Relaxed structures: CuSn2Sb3

Hydrostatic pressure was applied to CuSn2Sb3. The atoms and the lattice relaxed at each pressure.

CuSn2Sb3 (Cc), relaxed in PBEsol (VASP):
{"group": "Cc", "cell": {"a": 7.727, "b": 13.364, "c": 7.712, "beta": 109.77}, "sites": [["Cu", "4a", 0.4997, 0.4191, 0.5002], ["Sb", "4a", 0.0879, 0.0656, 0.3432], ["Sb", "4a", 0.1043, 0.2355, 0.8782], ["Sb", "4a", 0.1519, 0.4173, 0.3775], ["Sn", "4a", 0.4759, 0.082, 0.4858], ["Sn", "4a", 0.4941, 0.2548, 0.9859]]}

CuSn2Sb3 (Cc), at 1 GPa, relaxed in r2SCAN (VASP):
{"group": "Cc", "cell": {"a": 7.717, "b": 13.34, "c": 7.708, "beta": 109.68}, "sites": [["Cu", "4a", 0.4991, 0.4193, 0.4997], ["Sb", "4a", 0.0892, 0.0666, 0.3436], ["Sb", "4a", 0.1051, 0.236, 0.8781], ["Sb", "4a", 0.1501, 0.4173, 0.3767], ["Sn", "4a", 0.4758, 0.0822, 0.486], ["Sn", "4a", 0.4945, 0.2547, 0.9866]]}

CuSn2Sb3 (Cc), at 1 GPa, relaxed in PBEsol (VASP):
{"group": "Cc", "cell": {"a": 7.677, "b": 13.277, "c": 7.664, "beta": 109.77}, "sites": [["Cu", "4a", 0.0001, 0.0815, 0.0005], ["Sb", "4a", 0.0872, 0.0652, 0.3431], ["Sb", "4a", 0.1045, 0.2359, 0.8783], ["Sb", "4a", 0.1523, 0.4173, 0.3773], ["Sn", "4a", 0.4753, 0.0817, 0.4856], ["Sn", "4a", 0.4945, 0.2549, 0.9859]]}

CuSn2Sb3 (Cc), at 2 GPa, relaxed in r2SCAN (VASP):
{"group": "Cc", "cell": {"a": 7.671, "b": 13.261, "c": 7.663, "beta": 109.68}, "sites": [["Cu", "4a", 0.4992, 0.4191, 0.4996], ["Sb", "4a", 0.0887, 0.0664, 0.3433], ["Sb", "4a", 0.1053, 0.2361, 0.8784], ["Sb", "4a", 0.1503, 0.4174, 0.3767], ["Sn", "4a", 0.4753, 0.082, 0.4859], ["Sn", "4a", 0.495, 0.2548, 0.9868]]}

CuSn2Sb3 (Cc), at 2 GPa, relaxed in PBEsol (VASP):
{"group": "Cc", "cell": {"a": 7.632, "b": 13.196, "c": 7.62, "beta": 109.77}, "sites": [["Cu", "4a", 0.0004, 0.0822, 0.0009], ["Sb", "4a", 0.0865, 0.0647, 0.343], ["Sb", "4a", 0.1048, 0.2365, 0.8784], ["Sb", "4a", 0.1526, 0.4172, 0.3771], ["Sn", "4a", 0.4746, 0.0813, 0.4854], ["Sn", "4a", 0.495, 0.2551, 0.9859]]}

CuSn2Sb3 (Cc), at 4 GPa, relaxed in r2SCAN (VASP):
{"group": "Cc", "cell": {"a": 7.589, "b": 13.12, "c": 7.582, "beta": 109.67}, "sites": [["Cu", "4a", 0.4993, 0.4182, 0.4997], ["Sb", "4a", 0.0876, 0.0657, 0.3428], ["Sb", "4a", 0.1059, 0.2367, 0.8789], ["Sb", "4a", 0.1507, 0.4173, 0.3765], ["Sn", "4a", 0.4743, 0.0816, 0.4857], ["Sn", "4a", 0.4959, 0.255, 0.9871]]}

CuSn2Sb3 (Cc), at 4 GPa, relaxed in PBEsol (VASP):
{"group": "Cc", "cell": {"a": 7.551, "b": 13.054, "c": 7.542, "beta": 109.8}, "sites": [["Cu", "4a", 0.001, 0.084, 0.0015], ["Sb", "4a", 0.0849, 0.0632, 0.3426], ["Sb", "4a", 0.1056, 0.2381, 0.8788], ["Sb", "4a", 0.153, 0.4165, 0.3767], ["Sn", "4a", 0.4731, 0.0801, 0.4851], ["Sn", "4a", 0.4962, 0.2559, 0.9861]]}
